HgZn6O7 (C2/m)

HgZn6O7 was modelled from CdZn6O7 (C2/m; itself made from ZnO by substitution) by replacing Cd by Hg.

How was it computed?
Our DFT code relaxed the cell in PBE, with our DFT code's soft PAW datasets, plane waves to 420 eV, Gaussian smearing of 0.1 eV. That geometry also served for r2SCAN (our DFT code). A copy was also relaxed with the machine-learned potential MACE-MPA-0.

Computing times, on virtual CPUs of a shared Intel Xeon (Granite Rapids) server
Method | k-points | One run
PBE (our DFT code) | 11×11×4 | 2.2 min on 2 CPUs
r2SCAN (our DFT code) | 11×11×4 | 4.7 min on 6 CPUs
MACE-MPA-0 | n/a | under 1 s on 1 CPU
One run is the wall time to compute the 14-atom cell from scratch, at fixed geometry with those k-points, plus any analysis of its bands, orbitals and charges, which differs between methods.

A machine-learned potential finds that this structure, once disturbed, distorts and gains at least 32 meV per atom. The density of states is a broadened average over interpolated bands, and can be 20% or more from the value at the Fermi level itself. The orbitals' densities at the program's own Fermi level add up to more than the PBE density of states. Two such values in three are over 10% too low, and some by half. Spin-orbit coupling is left out of the properties listed below, though the crystal holds Hg.

Where are the atoms?
data_HgZn6O7
_symmetry_space_group_name_H-M 'C2/m'
_symmetry_Int_Tables_number 12
_cell_length_a 10.221
_cell_length_b 3.053
_cell_length_c 10.124
_cell_angle_alpha 90
_cell_angle_beta 97.3
_cell_angle_gamma 90
loop_
_atom_site_label
_atom_site_fract_x
_atom_site_fract_y
_atom_site_fract_z
O1 0.1525 0 0.1169
O2 0.4208 0 0.2387
O3 0 0 0.5
O4 0.2896 0 0.6277
Zn1 0.0671 0 0.2993
Zn2 0.3569 0 0.438
Zn3 0.7811 0 0.183
Hg1 0 0.5 0

What does the calculation predict?
Property | Method and value
Band gap (eV) | PBE gives 0.00, r2SCAN gives 0.12
Formation energy (eV/atom) | PBE gives −1.070, MACE-MPA-0 gives −1.226
Volume per atom (Å³) | PBE gives 11.19, MACE-MPA-0 gives 11.30
Density of states within 0.4 eV of E_F (states/eV per atom) | PBE gives 0.04

It has no band gap in PBE. Local-orbital LDA in the program SIESTA disagrees on the volume per atom, giving 9.90 Å³.

What is known of its stability?
At 0 K, MACE-MPA-0 finds it unstable against strain.